Trigonal Mo3STe5 from first principles

Mo3STe5 was derived from Hf3STe5 (P3m1; itself made from HfTe2 by substitution) by replacing Hf by Zr, then replacing Zr by Mo.

How was it computed?
r2SCAN+rVV10: meta-GGA DFT (our DFT code), gave the structure
HSE06: hybrid DFT (our DFT code), at the r2SCAN+rVV10 geometry
rVV10: plane-wave DFT (our DFT code), relaxed for itself
LDA: plane-wave DFT (Quantum ESPRESSO), relaxed for itself

Computing times, on virtual CPUs of a shared AMD EPYC server
Method | k-points | One run
r2SCAN+rVV10 (our DFT code) | 9×9×2 | 90 s on 1 CPU
rVV10 (our DFT code) | 9×9×2 | 60 s on 1 CPU
LDA (Quantum ESPRESSO) | 9×9×2 | not given
r2SCAN+rVV10 (VASP) | 9×9×2 | not given
HSE06 (our DFT code) | 9×9×2 | 3.6 min on 6 CPUs
One run is the wall time to compute the 9-atom cell from scratch, at fixed geometry with those k-points, plus any analysis of its bands, orbitals and charges, which differs between methods.

A machine-learned potential finds that this structure, once disturbed, distorts and gains at least 141 meV per atom. The formation energy's elemental references include the S8 molecule. HSE06 tends to make a metal's bands too wide and its moments too large, so a GGA is often nearer to measurement. The density of states is a broadened average over interpolated bands, and can be 20% or more from the value at the Fermi level itself.

What does the calculation predict?
Property | r2SCAN+rVV10 | HSE06 | rVV10 | LDA
Formation energy (eV/atom) | −0.216 | n/a | −0.118 | −0.186
Volume per atom (Å³) | 24.36 | n/a | 25.14 | 22.93
Bulk modulus (GPa) | n/a | n/a | 40 | n/a
Density of states at E_F (states/eV per atom) | 0.35 | 0.26 | 0.45 | 0.40
Shear modulus (GPa) | n/a | n/a | 21 | n/a
Highest phonon at Γ (cm⁻¹) | 333 | n/a | 306 | n/a

It has no band gap in r2SCAN+rVV10, and the states at the Fermi level are mainly Mo d. It has none in HSE06 either.

What is known of its stability?
At 0 K, r2SCAN+rVV10 finds no imaginary vibration at the zone centre.

Where are the atoms?
The crystal is trigonal (P3m1). Its primitive cell in extended XYZ format, in Å:
9
Lattice="3.467 0 0 -1.7335 3.0025 0 0 0 21.0583" pbc="T T T"
S 0 2.002 1.816
Te 1.734 1.001 4.87
Te 0 2.002 8.572
Te 1.734 1.001 12.213
Te 0 2.002 15.918
Te 1.734 1.001 19.6
Mo 0 0 0.458
Mo 0 0 6.721
Mo 0 0 14.066